Crystal record: V3Mn6Zn2Cd (Cmmm)

This crystal was derived from VMn2Zn (P4/mmm) by replacing 33.3% of the Zn by Cd in an ordered pattern.

How was it computed?
Our DFT code relaxed the cell in r2SCAN, with our DFT code's soft PAW datasets, plane waves to 500 eV, Gaussian smearing of 0.1 eV. A copy was also relaxed with the machine-learned potential SevenNet-0.

Computing times, on virtual CPUs of a shared AMD EPYC server
Method | k-points | One run
r2SCAN (our DFT code) | 8×6×8 | 2.8 min on 2 CPUs
r2SCAN+rVV10 (our DFT code) | 8×6×8 | 2.5 min on 4 CPUs
mBEEF (VASP) | 8×6×8 | not given
SevenNet-0 | n/a | under 1 s on 1 CPU
PBEsol+DMFT (w2dynamics) | 8×6×8 | not given
One run is the wall time to compute the 12-atom cell from scratch, at fixed geometry with those k-points, plus any analysis of its bands, orbitals and charges, which differs between methods. DMFT's k-points and times are for primitive cells, which can have fewer atoms, and one run covers its bands and all the iterations of its loop.

r2SCAN tends to overstate a metal's moments. The formation energy's elemental references include antiferromagnetic fcc Mn. Bulk V3Mn6Zn2Cd was computed with parallel spins. At its relaxed geometry under PBEsol, the lower of two antiparallel starts ends within 15 meV per magnetic atom, so the true order is left open. That test may not hold for r2SCAN, which finds much larger moments.

Where are the atoms?
The crystal is orthorhombic (Cmmm). Its primitive cell in extended XYZ format, in Å:
12
Lattice="-3.1249 -3.1249 0 0 0 -6.0312 6.2503 -3.1254 0" pbc="T T T"
V 0 0 0
V 3.129 -3.129 0
V -0.003 -3.122 0
Mn -1.562 -1.562 -4.641
Mn 1.517 -4.642 -4.594
Mn 1.608 -1.608 -4.594
Mn -1.562 -1.562 -1.391
Mn 1.517 -4.642 -1.437
Mn 1.608 -1.608 -1.437
Cd 0 0 -3.016
Zn 3.136 -3.136 -3.016
Zn -0.01 -3.115 -3.016

What does the calculation predict?
Property | Method and value
Formation energy (eV/atom) | SevenNet-0 gives 0.027
Volume per atom (Å³) | SevenNet-0 gives 13.34

The hybrid HSE06 in our DFT code has no result, as its electronic state failed the program's own checks. The hybrid HSE03 in our DFT code has no result, as its electronic state failed the program's own checks. Dynamical mean-field theory (PBEsol+DMFT in w2dynamics; U = 6 eV and J = 0.76 eV on Mn d; U = 4.9 eV and J = 0.64 eV on V d) describes the paramagnet at 600 K. Such results depend on U and J. The paramagnet is a metal whose carriers scatter strongly off the large moments of Mn, so no mass enhancement is given. It has unscreened d moments of up to 2.6 μB.

What is known of its stability?
At 0 K, r2SCAN finds no imaginary vibration at the zone centre, though SevenNet-0 finds it unstable against strain. Its r2SCAN energy of mixing from VMn2Zn and VMn2Cd in the P4/mmm structure is +18 meV/atom.